Relaxed structures: Mg4SnSiO8

In Mg4SnSiO8, every Sn atom was replaced by Ti, Ge or Hf. Each began in the structure of Mg4SnSiO8, and the atoms and the lattice relaxed within its symmetry.

Mg4SnSiO8 (F-43m), relaxed in LDA (SIESTA):
{"group": "F-43m", "cell": {"a": 8.306}, "sites": [["Mg", "16e", 0.1255, 0.1255, 0.6255], ["O", "16e", 0.1322, 0.1322, 0.3678], ["O", "16e", 0.135, 0.135, 0.865], ["Si", "4c", 0.25, 0.25, 0.25], ["Sn", "4a", 0, 0, 0]]}

Mg4TiSiO8 (F-43m), relaxed in SCAN (VASP):
{"group": "F-43m", "cell": {"a": 8.209}, "sites": [["Mg", "16e", 0.1255, 0.1255, 0.6255], ["O", "16e", 0.1284, 0.1284, 0.8716], ["O", "16e", 0.1319, 0.1319, 0.3681], ["Si", "4c", 0.25, 0.25, 0.25], ["Ti", "4a", 0, 0, 0]]}

Mg4GeSiO8 (F-43m), relaxed in SCAN (VASP):
{"group": "F-43m", "cell": {"a": 8.145}, "sites": [["Ge", "4a", 0, 0, 0], ["Mg", "16e", 0.1249, 0.1249, 0.6249], ["O", "16e", 0.1264, 0.1264, 0.8736], ["O", "16e", 0.1314, 0.1314, 0.3686], ["Si", "4c", 0.25, 0.25, 0.25]]}

Mg4HfSiO8 (F-43m), relaxed in SCAN (VASP):
{"group": "F-43m", "cell": {"a": 8.33}, "sites": [["Hf", "4a", 0, 0, 0], ["Mg", "16e", 0.1269, 0.1269, 0.6269], ["O", "16e", 0.1331, 0.1331, 0.3669], ["O", "16e", 0.1332, 0.1332, 0.8668], ["Si", "4c", 0.25, 0.25, 0.25]]}

Mg4HfSiO8 (F-43m), relaxed in LDA (SIESTA):
{"group": "F-43m", "cell": {"a": 8.308}, "sites": [["Hf", "4a", 0, 0, 0], ["Mg", "16e", 0.1265, 0.1265, 0.6265], ["O", "16e", 0.1324, 0.1324, 0.3676], ["O", "16e", 0.1334, 0.1334, 0.8666], ["Si", "4c", 0.25, 0.25, 0.25]]}

Mg4GeSiO8 (F-43m), held on the lattice of Mg4SnSiO8, relaxed in r2SCAN (our DFT code):
{"group": "F-43m", "cell": {"a": 8.345}, "sites": [["Ge", "4a", 0, 0, 0], ["Mg", "16e", 0.1253, 0.1253, 0.6253], ["O", "16e", 0.1244, 0.1244, 0.8756], ["O", "16e", 0.1328, 0.1328, 0.3672], ["Si", "4c", 0.25, 0.25, 0.25]]}

Mg4GeSiO8 (F-43m), held on the lattice of Mg4SnSiO8, relaxed in SCAN (VASP):
{"group": "F-43m", "cell": {"a": 8.318}, "sites": [["Ge", "4a", 0, 0, 0], ["Mg", "16e", 0.1253, 0.1253, 0.6253], ["O", "16e", 0.1255, 0.1255, 0.8745], ["O", "16e", 0.1325, 0.1325, 0.3675], ["Si", "4c", 0.25, 0.25, 0.25]]}
